Relaxed structures: HfWN2

In HfWN2, every W atom was replaced by V, Cr or Mo. Each began in the structure of HfWN2, and the atoms and the lattice relaxed within its symmetry.

HfWN2 (P3m1), unstable to distortion according to a learned potential, relaxed in PBEsol (Quantum ESPRESSO):
{"group": "P3m1", "cell": {"a": 3.136, "c": 6.061}, "sites": [["Hf", "1a", 0, 0, 0.5199], ["N", "1a", 0, 0, 0.8565], ["N", "1c", "2/3", "1/3", 0.3575], ["W", "1c", "2/3", "1/3", 0.0361]]}

HfVN2 (P-6m2), relaxed in PBEsol (Quantum ESPRESSO):
{"group": "P-6m2", "cell": {"a": 3.559, "c": 4.29}, "sites": [["Hf", "1e", "2/3", "1/3", 0], ["N", "1c", "1/3", "2/3", 0], ["N", "1f", "2/3", "1/3", 0.5], ["V", "1d", "1/3", "2/3", 0.5]]}

HfCrN2 (P3m1), spin-polarized, relaxed in PBEsol (Quantum ESPRESSO):
{"group": "P3m1", "cell": {"a": 3.322, "c": 5.15}, "sites": [["Cr", "1c", "2/3", "1/3", 0.9803], ["Hf", "1a", 0, 0, 0.5097], ["N", "1a", 0, 0, 0.9181], ["N", "1c", "2/3", "1/3", 0.362]]}

HfCrN2 (P3m1), held on the lattice of HfWN2, spin-polarized, relaxed in PBEsol (Quantum ESPRESSO):
{"group": "P3m1", "cell": {"a": 3.136, "c": 6.061}, "sites": [["Cr", "1c", "2/3", "1/3", 0.9965], ["Hf", "1a", 0, 0, 0.5268], ["N", "1a", 0, 0, 0.887], ["N", "1c", "2/3", "1/3", 0.3597]]}
